Relaxed structures: Al4AsP3

In Al4AsP3, every P atom was replaced by N or Sb. Each began in the structure of Al4AsP3, and the atoms and the lattice relaxed within its symmetry.

Al4AsN3 (P-43m), relaxed in PBE (VASP):
{"group": "P-43m", "cell": {"a": 4.74}, "sites": [["Al", "4e", 0.224, 0.224, 0.776], ["As", "1b", 0.5, 0.5, 0.5], ["N", "3d", 0, 0, 0.5]]}
